Crystal record: CaCuZn2 (R3m)

This crystal was derived from CaAgZn2 (R3m) by replacing Ag by Cu.

How was it computed?
The geometry is from r2SCAN (500 eV cutoff) under symmetry constraints. Values from the hybrid HSE06 follow a separate relaxation.

Computing times, on virtual CPUs of a shared AMD EPYC server
Method | k-points | One run
r2SCAN | 9×9×9 | 53 s on 1 CPU
r2SCAN+SOC | 9×9×9 | 2.6 min on 2 CPUs
HSE06 | 7×7×7 | 70 s on 2 CPUs
One run is the wall time to compute the 4-atom cell from scratch, at fixed geometry with those k-points, plus any analysis of its bands, orbitals and charges, which differs between methods.

The plasma energy is the unscreened one, from the bands' slopes on the Fermi surface, which was sampled on a fine grid of its own, and not on the k-mesh. It is not the plasmon's energy, which is shifted by transitions between bands. Among metals that have been measured, Drude fits to optical data mostly come within 10% of such values for simple and noble metals. They are up to about 40% lower for transition metals and their compounds, and lower still for strongly correlated ones. The mean over directions is a root mean square, and can be far from the value in any one direction: here the values in the basal plane and along c differ by a factor of up to 1.8. The resistivity is only the part that phonons cause in a perfect, ordered crystal, by the Boltzmann equation with harmonic phonons and no thermal expansion. In tests, half of 74 compounds measured 1.1 to 2 times r2SCAN's value, or 1.2 to 2.1 times PBEsol's, in part from their defects. A quarter measured more, carbides often several times as much, and a few about a third less than was computed. The mean over directions is the inverse of the mean conductivity, and is near a polycrystal's value. HSE06 tends to make a metal's bands too wide and its moments too large, so a GGA is often nearer to measurement.

Where are the atoms?
The crystal is trigonal (R3m). Its primitive cell in POSCAR format:
CaCuZn2
1.0
2.1184 3.6691 0
-2.1184 3.6691 0
0 -2.4461 5.0573
Ca Zn Cu
1 2 1
Direct
0.0055 0.0055 0.0165
0.4915 0.4915 0.4744
0.2 0.2 0.6
0.8135 0.8135 0.4406

What does the calculation predict?
Formation energy (eV/atom): r2SCAN gives −0.216, HSE06 gives −0.190
Volume per atom (Å³): r2SCAN gives 19.65, HSE06 gives 20.58
Resistivity from phonons at 300 K (mean over directions), in μΩ cm: r2SCAN gives 11.6
Drude plasma energy (mean over directions), in eV: r2SCAN gives 6.58

It has no band gap in r2SCAN. It has none in HSE06 either.

What is known of its stability?
At 0 K, r2SCAN finds no imaginary vibration in a supercell of 256 atoms.